Relaxed structures: BAs

Biaxial strain was applied to BAs in the (110) plane. Positive strain is tensile. The atoms and the rest of the lattice relaxed, so that the only stress is the imposed one.

BAs (F-43m), relaxed in r2SCAN (VASP):
{"group": "F-43m", "cell": {"a": 4.787}, "sites": [["As", "4d", 0.25, 0.25, 0.75], ["B", "4a", 0, 0, 0]]}

BAs (F-43m), relaxed in LDA (GPAW):
{"group": "F-43m", "cell": {"a": 4.739}, "sites": [["As", "4d", 0.25, 0.25, 0.75], ["B", "4a", 0, 0, 0]]}

BAs (F-43m), -1% biaxial strain in the (110) plane, relaxed in r2SCAN (VASP):
{"group": "Imm2", "cell": {"a": 3.351, "b": 3.394, "c": 4.739}, "sites": [["As", "2b", 0, 0.5, 0.7506], ["B", "2a", 0, 0, 0.9994]]}

BAs (F-43m), -1% biaxial strain in the (110) plane, relaxed in PBEsol (VASP):
{"group": "Imm2", "cell": {"a": 3.345, "b": 3.389, "c": 4.73}, "sites": [["As", "2b", 0, 0.5, 0.2493], ["B", "2a", 0, 0, 0.0007]]}

BAs (F-43m), -1% biaxial strain in the (110) plane, relaxed in LDA (GPAW):
{"group": "Imm2", "cell": {"a": 3.317, "b": 3.362, "c": 4.692}, "sites": [["As", "2b", 0, 0.5, 0.7507], ["B", "2a", 0, 0, 0.9993]]}

BAs (F-43m), -1% biaxial strain in the (110) plane, relaxed in HSE06 (VASP):
{"group": "Imm2", "cell": {"a": 3.339, "b": 3.383, "c": 4.723}, "sites": [["As", "2b", 0, 0.5, 0.7506], ["B", "2a", 0, 0, 0.9994]]}

BAs (F-43m), +1% biaxial strain in the (110) plane, relaxed in r2SCAN (VASP):
{"group": "Imm2", "cell": {"a": 3.376, "b": 3.418, "c": 4.834}, "sites": [["As", "2b", 0, 0.5, 0.7505], ["B", "2a", 0, 0, 0.9995]]}

BAs (F-43m), +1% biaxial strain in the (110) plane, relaxed in PBEsol (VASP):
{"group": "Imm2", "cell": {"a": 3.369, "b": 3.412, "c": 4.825}, "sites": [["As", "2b", 0, 0.5, 0.7506], ["B", "2a", 0, 0, 0.9994]]}

BAs (F-43m), +1% biaxial strain in the (110) plane, relaxed in LDA (GPAW):
{"group": "Imm2", "cell": {"a": 3.341, "b": 3.385, "c": 4.786}, "sites": [["As", "2b", 0, 0.5, 0.7506], ["B", "2a", 0, 0, 0.9994]]}

BAs (F-43m), +1% biaxial strain in the (110) plane, relaxed in HSE06 (VASP):
{"group": "Imm2", "cell": {"a": 3.364, "b": 3.407, "c": 4.818}, "sites": [["As", "2b", 0, 0.5, 0.2495], ["B", "2a", 0, 0, 0.0005]]}

BAs (F-43m), +2% biaxial strain in the (110) plane, relaxed in r2SCAN (VASP):
{"group": "Imm2", "cell": {"a": 3.369, "b": 3.452, "c": 4.882}, "sites": [["As", "2b", 0, 0.5, 0.2492], ["B", "2a", 0, 0, 0.0008]]}

BAs (F-43m), +2% biaxial strain in the (110) plane, relaxed in PBEsol (VASP):
{"group": "Imm2", "cell": {"a": 3.36, "b": 3.446, "c": 4.873}, "sites": [["As", "2b", 0, 0.5, 0.751], ["B", "2a", 0, 0, 0.999]]}

BAs (F-43m), +2% biaxial strain in the (110) plane, relaxed in LDA (GPAW):
{"group": "Imm2", "cell": {"a": 3.333, "b": 3.418, "c": 4.834}, "sites": [["As", "2b", 0, 0.5, 0.751], ["B", "2a", 0, 0, 0.999]]}

BAs (F-43m), +2% biaxial strain in the (110) plane, relaxed in HSE06 (VASP):
{"group": "Imm2", "cell": {"a": 3.356, "b": 3.441, "c": 4.866}, "sites": [["As", "2b", 0, 0.5, 0.7509], ["B", "2a", 0, 0, 0.9991]]}

BAs (F-43m), +2% biaxial strain in the (110) plane, other dimensions held, relaxed in r2SCAN (VASP):
{"group": "Imm2", "cell": {"a": 3.385, "b": 3.452, "c": 4.882}, "sites": [["As", "2b", 0, 0.5, 0.2494], ["B", "2a", 0, 0, 0.0006]]}

BAs (F-43m), +2% biaxial strain in the (110) plane, other dimensions held, relaxed in PBEsol (VASP):
{"group": "Imm2", "cell": {"a": 3.378, "b": 3.446, "c": 4.873}, "sites": [["As", "2b", 0, 0.5, 0.7508], ["B", "2a", 0, 0, 0.9992]]}

BAs (F-43m), +2% biaxial strain in the (110) plane, other dimensions held, relaxed in LDA (GPAW):
{"group": "Imm2", "cell": {"a": 3.351, "b": 3.418, "c": 4.834}, "sites": [["As", "2b", 0, 0.5, 0.7508], ["B", "2a", 0, 0, 0.9992]]}

BAs (F-43m), +2% biaxial strain in the (110) plane, other dimensions held, relaxed in HSE06 (VASP):
{"group": "Imm2", "cell": {"a": 3.373, "b": 3.441, "c": 4.866}, "sites": [["As", "2b", 0, 0.5, 0.7507], ["B", "2a", 0, 0, 0.9993]]}
